Relaxed structures: Mn3Ge

In Mn3Ge, every Mn atom was replaced by Fe, Co or Ni. Each began in the structure of Mn3Ge, and the atoms and the lattice relaxed within its symmetry.

Co3Ge (Pm-3m), spin-polarized, relaxed in PBEsol (VASP):
{"group": "Pm-3m", "cell": {"a": 3.516}, "sites": [["Co", "3c", 0, 0.5, 0.5], ["Ge", "1a", 0, 0, 0]]}

Co3Ge (Pm-3m), spin-polarized, relaxed in LDA (GPAW) (doubtful):
{"group": "Pm-3m", "cell": {"a": 3.475}, "sites": [["Co", "3c", 0, 0.5, 0.5], ["Ge", "1a", 0, 0, 0]]}

Ni3Ge (Pm-3m), held on the lattice of Mn3Ge, spin-polarized, relaxed in PBEsol (VASP):
{"group": "Pm-3m", "cell": {"a": 3.593}, "sites": [["Ge", "1a", 0, 0, 0], ["Ni", "3c", 0, 0.5, 0.5]]}

Ni3Ge (Pm-3m), held on the lattice of Mn3Ge, spin-polarized, relaxed in LDA (GPAW):
{"group": "Pm-3m", "cell": {"a": 3.557}, "sites": [["Ge", "1a", 0, 0, 0], ["Ni", "3c", 0, 0.5, 0.5]]}
